Relaxed structures: Cd4S3Te

In Cd4S3Te, every Cd atom was replaced by Zn, Hg or Pb. Each began in the structure of Cd4S3Te, and the atoms and the lattice relaxed within its symmetry.

Cd4S3Te (R3m), relaxed in vdW-DF2 (VASP):
{"group": "R3m", "cell": {"a": 4.419, "c": 43.492}, "sites": [["Cd", "3a", 0, 0, 0], ["Cd", "3a", 0, 0, 0.2365], ["Cd", "3a", 0, 0, 0.4908], ["Cd", "3a", 0, 0, 0.7453], ["S", "3a", 0, 0, 0.0602], ["S", "3a", 0, 0, 0.5514], ["S", "3a", 0, 0, 0.8058], ["Te", "3a", 0, 0, 0.304]]}

Cd4S3Te (R3m), relaxed in r2SCAN+SOC (our DFT code):
{"group": "R3m", "cell": {"a": 4.269, "c": 41.991}, "sites": [["Cd", "3a", 0, 0, 0.0001], ["Cd", "3a", 0, 0, 0.2365], ["Cd", "3a", 0, 0, 0.4907], ["Cd", "3a", 0, 0, 0.7452], ["S", "3a", 0, 0, 0.0603], ["S", "3a", 0, 0, 0.5515], ["S", "3a", 0, 0, 0.8059], ["Te", "3a", 0, 0, 0.3039]]}

Cd4S3Te (R3m), relaxed in HISS+SOC (our DFT code):
{"group": "R3m", "cell": {"a": 4.249, "c": 41.826}, "sites": [["Cd", "3a", 0, 0, 0.2367], ["Cd", "3a", 0, 0, 0.4908], ["Cd", "3a", 0, 0, 0.7451], ["Cd", "3a", 0, 0, 0], ["S", "3a", 0, 0, 0.0602], ["S", "3a", 0, 0, 0.5515], ["S", "3a", 0, 0, 0.8058], ["Te", "3a", 0, 0, 0.304]]}

Cd4S3Te (R3m), relaxed in LDA (SIESTA):
{"group": "R3m", "cell": {"a": 4.203, "c": 41.334}, "sites": [["Cd", "3a", 0, 0, 0.0004], ["Cd", "3a", 0, 0, 0.2363], ["Cd", "3a", 0, 0, 0.4906], ["Cd", "3a", 0, 0, 0.7451], ["S", "3a", 0, 0, 0.0605], ["S", "3a", 0, 0, 0.5514], ["S", "3a", 0, 0, 0.8059], ["Te", "3a", 0, 0, 0.3038]]}

Zn4S3Te (R3m), relaxed in vdW-DF2 (VASP):
{"group": "R3m", "cell": {"a": 4.087, "c": 40.071}, "sites": [["S", "3a", 0, 0, 0.06], ["S", "3a", 0, 0, 0.551], ["S", "3a", 0, 0, 0.8056], ["Te", "3a", 0, 0, 0.3047], ["Zn", "3a", 0, 0, 0.0003], ["Zn", "3a", 0, 0, 0.2364], ["Zn", "3a", 0, 0, 0.4908], ["Zn", "3a", 0, 0, 0.7454]]}

Zn4S3Te (R3m), relaxed in r2SCAN+SOC (our DFT code):
{"group": "R3m", "cell": {"a": 3.942, "c": 38.664}, "sites": [["S", "3a", 0, 0, 0.1943], ["S", "3a", 0, 0, 0.4488], ["S", "3a", 0, 0, 0.9398], ["Te", "3a", 0, 0, 0.6955], ["Zn", "3a", 0, 0, 0.2549], ["Zn", "3a", 0, 0, 0.5093], ["Zn", "3a", 0, 0, 0.7637], ["Zn", "3a", 0, 0, 0.9996]]}

Zn4S3Te (R3m), relaxed in HISS+SOC (our DFT code):
{"group": "R3m", "cell": {"a": 3.939, "c": 38.686}, "sites": [["S", "3a", 0, 0, 0.0601], ["S", "3a", 0, 0, 0.5512], ["S", "3a", 0, 0, 0.8056], ["Te", "3a", 0, 0, 0.3045], ["Zn", "3a", 0, 0, 0.0003], ["Zn", "3a", 0, 0, 0.2364], ["Zn", "3a", 0, 0, 0.4908], ["Zn", "3a", 0, 0, 0.7452]]}

Zn4S3Te (R3m), relaxed in LDA (SIESTA):
{"group": "R3m", "cell": {"a": 3.903, "c": 38.399}, "sites": [["S", "3a", 0, 0, 0.1943], ["S", "3a", 0, 0, 0.449], ["S", "3a", 0, 0, 0.9394], ["Te", "3a", 0, 0, 0.6958], ["Zn", "3a", 0, 0, 0.2548], ["Zn", "3a", 0, 0, 0.5094], ["Zn", "3a", 0, 0, 0.7641], ["Zn", "3a", 0, 0, 0.9991]]}

Hg4S3Te (R3m), relaxed in PBEsol (our DFT code):
{"group": "R3m", "cell": {"a": 4.257, "c": 42.031}, "sites": [["Hg", "3a", 0, 0, 0.0003], ["Hg", "3a", 0, 0, 0.2368], ["Hg", "3a", 0, 0, 0.4907], ["Hg", "3a", 0, 0, 0.7451], ["S", "3a", 0, 0, 0.0599], ["S", "3a", 0, 0, 0.5516], ["S", "3a", 0, 0, 0.8058], ["Te", "3a", 0, 0, 0.3038]]}

Hg4S3Te (R3m), relaxed in vdW-DF2 (VASP):
{"group": "R3m", "cell": {"a": 4.499, "c": 44.345}, "sites": [["Hg", "3a", 0, 0, 0.0001], ["Hg", "3a", 0, 0, 0.2368], ["Hg", "3a", 0, 0, 0.4908], ["Hg", "3a", 0, 0, 0.7453], ["S", "3a", 0, 0, 0.0599], ["S", "3a", 0, 0, 0.5515], ["S", "3a", 0, 0, 0.8058], ["Te", "3a", 0, 0, 0.3039]]}

Hg4S3Te (R3m), relaxed in r2SCAN+SOC (our DFT code):
{"group": "R3m", "cell": {"a": 4.282, "c": 42.236}, "sites": [["Hg", "3a", 0, 0, 0.0003], ["Hg", "3a", 0, 0, 0.2368], ["Hg", "3a", 0, 0, 0.4907], ["Hg", "3a", 0, 0, 0.7451], ["S", "3a", 0, 0, 0.0599], ["S", "3a", 0, 0, 0.5516], ["S", "3a", 0, 0, 0.8058], ["Te", "3a", 0, 0, 0.3039]]}

Hg4S3Te (R3m), relaxed in HSE06 (our DFT code):
{"group": "R3m", "cell": {"a": 4.295, "c": 42.319}, "sites": [["Hg", "3a", 0, 0, 0.2372], ["Hg", "3a", 0, 0, 0.4909], ["Hg", "3a", 0, 0, 0.745], ["Hg", "3a", 0, 0, 0.9999], ["S", "3a", 0, 0, 0.0596], ["S", "3a", 0, 0, 0.5517], ["S", "3a", 0, 0, 0.8057], ["Te", "3a", 0, 0, 0.3041]]}

Hg4S3Te (R3m), relaxed in HISS+SOC (our DFT code):
{"group": "R3m", "cell": {"a": 4.247, "c": 41.911}, "sites": [["Hg", "3a", 0, 0, 0.2549], ["Hg", "3a", 0, 0, 0.5092], ["Hg", "3a", 0, 0, 0.763], ["Hg", "3a", 0, 0, 0.9999], ["S", "3a", 0, 0, 0.1943], ["S", "3a", 0, 0, 0.4483], ["S", "3a", 0, 0, 0.9403], ["Te", "3a", 0, 0, 0.696]]}

Hg4S3Te (R3m), relaxed in LDA (SIESTA):
{"group": "R3m", "cell": {"a": 4.243, "c": 41.891}, "sites": [["Hg", "3a", 0, 0, 0.2548], ["Hg", "3a", 0, 0, 0.5095], ["Hg", "3a", 0, 0, 0.7639], ["Hg", "3a", 0, 0, 0.9992], ["S", "3a", 0, 0, 0.1941], ["S", "3a", 0, 0, 0.4485], ["S", "3a", 0, 0, 0.9396], ["Te", "3a", 0, 0, 0.6964]]}

Pb4S3Te (R3m), unstable to distortion according to a learned potential, relaxed in r2SCAN (our DFT code):
{"group": "R3m", "cell": {"a": 5.078, "c": 36.273}, "sites": [["Pb", "3a", 0, 0, 0.2209], ["Pb", "3a", 0, 0, 0.4804], ["Pb", "3a", 0, 0, 0.7426], ["Pb", "3a", 0, 0, 0.9989], ["S", "3a", 0, 0, 0.0765], ["S", "3a", 0, 0, 0.5539], ["S", "3a", 0, 0, 0.816], ["Te", "3a", 0, 0, 0.3048]]}

Pb4S3Te (R3m), unstable to distortion according to a learned potential, relaxed in PBEsol (our DFT code):
{"group": "R3m", "cell": {"a": 4.998, "c": 35.831}, "sites": [["Pb", "3a", 0, 0, 0.0006], ["Pb", "3a", 0, 0, 0.2572], ["Pb", "3a", 0, 0, 0.5203], ["Pb", "3a", 0, 0, 0.7812], ["S", "3a", 0, 0, 0.1828], ["S", "3a", 0, 0, 0.4458], ["S", "3a", 0, 0, 0.9217], ["Te", "3a", 0, 0, 0.6963]]}

Pb4S3Te (R3m), unstable to distortion according to a learned potential, relaxed in vdW-DF2 (VASP):
{"group": "R3m", "cell": {"a": 5.192, "c": 39.405}, "sites": [["Pb", "3a", 0, 0, 0.2238], ["Pb", "3a", 0, 0, 0.4827], ["Pb", "3a", 0, 0, 0.7438], ["Pb", "3a", 0, 0, 0.9992], ["S", "3a", 0, 0, 0.0734], ["S", "3a", 0, 0, 0.553], ["S", "3a", 0, 0, 0.8142], ["Te", "3a", 0, 0, 0.3039]]}

Pb4S3Te (R3m), unstable to distortion according to a learned potential, relaxed in r2SCAN+SOC (our DFT code) (doubtful: it relaxed to a cell whose proportions differ from the given one's by over 8%):
{"group": "R3m", "cell": {"a": 5.195, "c": 32.334}, "sites": [["Pb", "3a", 0, 0, 0.0153], ["Pb", "3a", 0, 0, 0.2651], ["Pb", "3a", 0, 0, 0.5193], ["Pb", "3a", 0, 0, 0.7737], ["S", "3a", 0, 0, 0.1827], ["S", "3a", 0, 0, 0.4375], ["S", "3a", 0, 0, 0.9317], ["Te", "3a", 0, 0, 0.6806]]}

Pb4S3Te (R3m), unstable to distortion according to a learned potential, relaxed in HSE06 (our DFT code):
{"group": "R3m", "cell": {"a": 5.066, "c": 37.018}, "sites": [["Pb", "3a", 0, 0, 0.0007], ["Pb", "3a", 0, 0, 0.2565], ["Pb", "3a", 0, 0, 0.5188], ["Pb", "3a", 0, 0, 0.7778], ["S", "3a", 0, 0, 0.1848], ["S", "3a", 0, 0, 0.447], ["S", "3a", 0, 0, 0.9246], ["Te", "3a", 0, 0, 0.6957]]}

Pb4S3Te (R3m), unstable to distortion according to a learned potential, relaxed in HISS+SOC (our DFT code) (doubtful: it relaxed to a cell whose proportions differ from the given one's by over 8%):
{"group": "R3m", "cell": {"a": 5.179, "c": 32.379}, "sites": [["Pb", "3a", 0, 0, 0.014], ["Pb", "3a", 0, 0, 0.2645], ["Pb", "3a", 0, 0, 0.5188], ["Pb", "3a", 0, 0, 0.773], ["S", "3a", 0, 0, 0.1838], ["S", "3a", 0, 0, 0.4385], ["S", "3a", 0, 0, 0.9321], ["Te", "3a", 0, 0, 0.6813]]}

Pb4S3Te (R3m), unstable to distortion according to a learned potential, relaxed in LDA (SIESTA):
{"group": "R3m", "cell": {"a": 4.993, "c": 34.98}, "sites": [["Pb", "3a", 0, 0, 0.2177], ["Pb", "3a", 0, 0, 0.4786], ["Pb", "3a", 0, 0, 0.7413], ["Pb", "3a", 0, 0, 0.9988], ["S", "3a", 0, 0, 0.0796], ["S", "3a", 0, 0, 0.5555], ["S", "3a", 0, 0, 0.818], ["Te", "3a", 0, 0, 0.3046]]}

Hg4S3Te (R3m), held on the lattice of Cd4S3Te, relaxed in r2SCAN (our DFT code):
{"group": "R3m", "cell": {"a": 4.272, "c": 41.968}, "sites": [["Hg", "3a", 0, 0, 0.0002], ["Hg", "3a", 0, 0, 0.2368], ["Hg", "3a", 0, 0, 0.4906], ["Hg", "3a", 0, 0, 0.745], ["S", "3a", 0, 0, 0.0601], ["S", "3a", 0, 0, 0.5516], ["S", "3a", 0, 0, 0.8059], ["Te", "3a", 0, 0, 0.3039]]}

Hg4S3Te (R3m), held on the lattice of Cd4S3Te, relaxed in PBEsol (our DFT code):
{"group": "R3m", "cell": {"a": 4.227, "c": 41.656}, "sites": [["Hg", "3a", 0, 0, 0.255], ["Hg", "3a", 0, 0, 0.5094], ["Hg", "3a", 0, 0, 0.7634], ["Hg", "3a", 0, 0, 0.9996], ["S", "3a", 0, 0, 0.1941], ["S", "3a", 0, 0, 0.4483], ["S", "3a", 0, 0, 0.9399], ["Te", "3a", 0, 0, 0.6963]]}

Hg4S3Te (R3m), held on the lattice of Cd4S3Te, relaxed in vdW-DF2 (VASP):
{"group": "R3m", "cell": {"a": 4.42, "c": 43.495}, "sites": [["Hg", "3a", 0, 0, 0.2548], ["Hg", "3a", 0, 0, 0.5094], ["Hg", "3a", 0, 0, 0.7634], ["Hg", "3a", 0, 0, 0.9997], ["S", "3a", 0, 0, 0.194], ["S", "3a", 0, 0, 0.4485], ["S", "3a", 0, 0, 0.9397], ["Te", "3a", 0, 0, 0.6963]]}

Hg4S3Te (R3m), held on the lattice of Cd4S3Te, relaxed in r2SCAN+SOC (our DFT code):
{"group": "R3m", "cell": {"a": 4.269, "c": 41.991}, "sites": [["Hg", "3a", 0, 0, 0.255], ["Hg", "3a", 0, 0, 0.5094], ["Hg", "3a", 0, 0, 0.7633], ["Hg", "3a", 0, 0, 0.9997], ["S", "3a", 0, 0, 0.1941], ["S", "3a", 0, 0, 0.4484], ["S", "3a", 0, 0, 0.9399], ["Te", "3a", 0, 0, 0.6961]]}

Hg4S3Te (R3m), held on the lattice of Cd4S3Te, relaxed in HSE06 (our DFT code):
{"group": "R3m", "cell": {"a": 4.274, "c": 42.071}, "sites": [["Hg", "3a", 0, 0, 0.2371], ["Hg", "3a", 0, 0, 0.4908], ["Hg", "3a", 0, 0, 0.745], ["Hg", "3a", 0, 0, 0.9999], ["S", "3a", 0, 0, 0.0597], ["S", "3a", 0, 0, 0.5517], ["S", "3a", 0, 0, 0.8058], ["Te", "3a", 0, 0, 0.304]]}

Hg4S3Te (R3m), held on the lattice of Cd4S3Te, relaxed in HISS+SOC (our DFT code):
{"group": "R3m", "cell": {"a": 4.249, "c": 41.829}, "sites": [["Hg", "3a", 0, 0, 0], ["Hg", "3a", 0, 0, 0.237], ["Hg", "3a", 0, 0, 0.4908], ["Hg", "3a", 0, 0, 0.745], ["S", "3a", 0, 0, 0.0597], ["S", "3a", 0, 0, 0.5517], ["S", "3a", 0, 0, 0.8058], ["Te", "3a", 0, 0, 0.3041]]}

Hg4S3Te (R3m), held on the lattice of Cd4S3Te, relaxed in LDA (SIESTA):
{"group": "R3m", "cell": {"a": 4.203, "c": 41.336}, "sites": [["Hg", "3a", 0, 0, 0.001], ["Hg", "3a", 0, 0, 0.2359], ["Hg", "3a", 0, 0, 0.4904], ["Hg", "3a", 0, 0, 0.7451], ["S", "3a", 0, 0, 0.0607], ["S", "3a", 0, 0, 0.5515], ["S", "3a", 0, 0, 0.8061], ["Te", "3a", 0, 0, 0.3034]]}
